Relaxed structures: NiPd2Fe

Biaxial strain was applied to NiPd2Fe in the (001) plane. Positive strain is tensile. The atoms and the rest of the lattice relaxed, so that the only stress is the imposed one.

NiPd2Fe (P4/mmm), spin-polarized, relaxed in r2SCAN (our DFT code):
{"group": "P4/mmm", "cell": {"a": 3.821, "c": 3.637}, "sites": [["Fe", "1a", 0, 0, 0], ["Ni", "1c", 0.5, 0.5, 0], ["Pd", "2e", 0, 0.5, 0.5]]}

NiPd2Fe (P4/mmm), -1% biaxial strain in the (001) plane, spin-polarized, relaxed in PBEsol (VASP):
{"group": "P4/mmm", "cell": {"a": 3.737, "c": 3.674}, "sites": [["Fe", "1a", 0, 0, 0], ["Ni", "1c", 0.5, 0.5, 0], ["Pd", "2e", 0, 0.5, 0.5]]}

NiPd2Fe (P4/mmm), -1% biaxial strain in the (001) plane, spin-polarized, relaxed in r2SCAN (our DFT code):
{"group": "P4/mmm", "cell": {"a": 3.782, "c": 3.684}, "sites": [["Fe", "1a", 0, 0, 0], ["Ni", "1c", 0.5, 0.5, 0], ["Pd", "2e", 0, 0.5, 0.5]]}

NiPd2Fe (P4/mmm), +1% biaxial strain in the (001) plane, spin-polarized, relaxed in PBEsol (VASP):
{"group": "P4/mmm", "cell": {"a": 3.812, "c": 3.584}, "sites": [["Fe", "1a", 0, 0, 0], ["Ni", "1c", 0.5, 0.5, 0], ["Pd", "2e", 0, 0.5, 0.5]]}

NiPd2Fe (P4/mmm), +1% biaxial strain in the (001) plane, spin-polarized, relaxed in r2SCAN (our DFT code):
{"group": "P4/mmm", "cell": {"a": 3.858, "c": 3.591}, "sites": [["Fe", "1a", 0, 0, 0], ["Ni", "1c", 0.5, 0.5, 0], ["Pd", "2e", 0, 0.5, 0.5]]}

NiPd2Fe (P4/mmm), +2% biaxial strain in the (001) plane, spin-polarized, relaxed in PBEsol (VASP):
{"group": "P4/mmm", "cell": {"a": 3.85, "c": 3.538}, "sites": [["Fe", "1a", 0, 0, 0], ["Ni", "1c", 0.5, 0.5, 0], ["Pd", "2e", 0, 0.5, 0.5]]}

NiPd2Fe (P4/mmm), +2% biaxial strain in the (001) plane, spin-polarized, relaxed in r2SCAN (our DFT code):
{"group": "P4/mmm", "cell": {"a": 3.897, "c": 3.542}, "sites": [["Fe", "1a", 0, 0, 0], ["Ni", "1c", 0.5, 0.5, 0], ["Pd", "2e", 0, 0.5, 0.5]]}

NiPd2Fe (P4/mmm), +2% biaxial strain in the (001) plane, other dimensions held, spin-polarized, relaxed in PBEsol (VASP):
{"group": "P4/mmm", "cell": {"a": 3.85, "c": 3.629}, "sites": [["Fe", "1a", 0, 0, 0], ["Ni", "1c", 0.5, 0.5, 0], ["Pd", "2e", 0, 0.5, 0.5]]}

NiPd2Fe (P4/mmm), +2% biaxial strain in the (001) plane, other dimensions held, spin-polarized, relaxed in r2SCAN (our DFT code):
{"group": "P4/mmm", "cell": {"a": 3.897, "c": 3.638}, "sites": [["Fe", "1a", 0, 0, 0], ["Ni", "1c", 0.5, 0.5, 0], ["Pd", "2e", 0, 0.5, 0.5]]}
